Computed properties of K2HgAs (P63/mmc)

This crystal was built from K2NaAs (P63/mmc) by replacing Na by Hg.

PBEsol: plane-wave DFT (Quantum ESPRESSO), gave the structure
PET-MAD-S 1.6: machine-learned potential, relaxed for itself
LDA: plane-wave DFT (VASP), relaxed for itself

Computing times, on virtual CPUs of a shared server
Method | k-points | One run
PBEsol (Quantum ESPRESSO) | 8×8×4 | 2.9 min on 8 CPUs
LDA (VASP) | 8×8×4 | not given
LAK (VASP) | 8×8×4 | not given
PET-MAD-S 1.6 | n/a | under 1 s on 1 CPU
One run is the wall time to compute the 8-atom cell from scratch, at fixed geometry with those k-points, plus any analysis of its bands, orbitals and charges, which differs between methods.

The density of states is a broadened average over interpolated bands, and can be 20% or more from the value at the Fermi level itself.

Formation energy (eV/atom): PBEsol gives −0.239, PET-MAD-S 1.6 gives −0.370, LDA gives −0.287
Volume per atom (Å³): PBEsol gives 30.76, PET-MAD-S 1.6 gives 31.48, LDA gives 28.70
Bulk modulus (GPa): PET-MAD-S 1.6 gives 20
Density of states at E_F (states/eV per atom): PBEsol gives 0.66, LDA gives 0.69

It has no band gap in PBEsol.

At 0 K, PET-MAD-S 1.6 finds it unstable, with imaginary vibration in a supercell of 32 atoms (down to 53i cm⁻¹).

data_K2HgAs
_symmetry_space_group_name_H-M 'P63/mmc'
_symmetry_Int_Tables_number 194
_cell_length_a 5.193
_cell_length_b 5.193
_cell_length_c 10.536
_cell_angle_alpha 90
_cell_angle_beta 90
_cell_angle_gamma 120
loop_
_atom_site_label
_atom_site_fract_x
_atom_site_fract_y
_atom_site_fract_z
Hg1 0 0 0.25
K1 0.3333 0.6667 0.0859
As1 0.6667 0.3333 0.25